Monoclinic Ca2HfSnPN3 from first principles

Ca2HfSnPN3 was modelled from Ca2ZrSnN4 (P2/m) by replacing 25% of the N by P in an ordered pattern, then replacing Zr by Hf.

VASP relaxed the cell in r2SCAN, with PBE PAW potentials (N, P, Ca_sv, Sn_d, Hf_pv), a 520 eV cutoff, Gaussian smearing of 0.1 eV. A copy was also relaxed with PBEsol (VASP) and the machine-learned potential MACE-MPA-0.

Computing times, on virtual CPUs of a shared AMD EPYC server
Method | k-points | One run
r2SCAN (VASP) | 7×11×7 | not given
r2SCAN (GPAW) | 7×11×7 | 17 min on 8 CPUs
PBEsol (VASP) | 7×11×7 | not given
MS-PBEl (VASP) | 7×11×7 | not given
HSE06 (VASP) | 6×10×6 | not given
MACE-MPA-0 | n/a | under 1 s on 1 CPU
One run is the wall time to compute the 8-atom cell from scratch, at fixed geometry with those k-points, plus any analysis of its bands, orbitals and charges, which differs between methods. HSE06 (VASP) takes its exact exchange from every second k-point along each axis.

The formation energy's elemental references include orthorhombic P. The density of states is a broadened average over interpolated bands, and can be 20% or more from the value at the Fermi level itself.

The crystal is monoclinic (Pm). Its primitive cell in extended XYZ format, in Å:
8
Lattice="6.3352 0 -0.0009 0 3.3636 0 -2.2304 0 5.9088" pbc="T T T"
P -0.162 0 4.265
N 4.347 0 1.619
N 1.306 1.682 1.573
N 3.055 1.682 4.089
Ca 0.081 0 0.276
Ca 3.32 1.682 0.092
Hf 4.744 1.682 2.928
Sn 1.958 0 2.881

Method | Formation energy (eV/atom) | Volume per atom (Å³) | Bulk modulus (GPa) | Density of states at E_F (states/eV per atom)
r2SCAN | −0.969 | 15.74 | n/a | 0.02
PBEsol | −0.893 | 15.42 | n/a | 0.04
MACE-MPA-0 | −0.829 | 15.59 | 92 | n/a

It has no band gap in r2SCAN.

At 0 K, MACE-MPA-0 finds no imaginary vibration in a supercell of 16 atoms.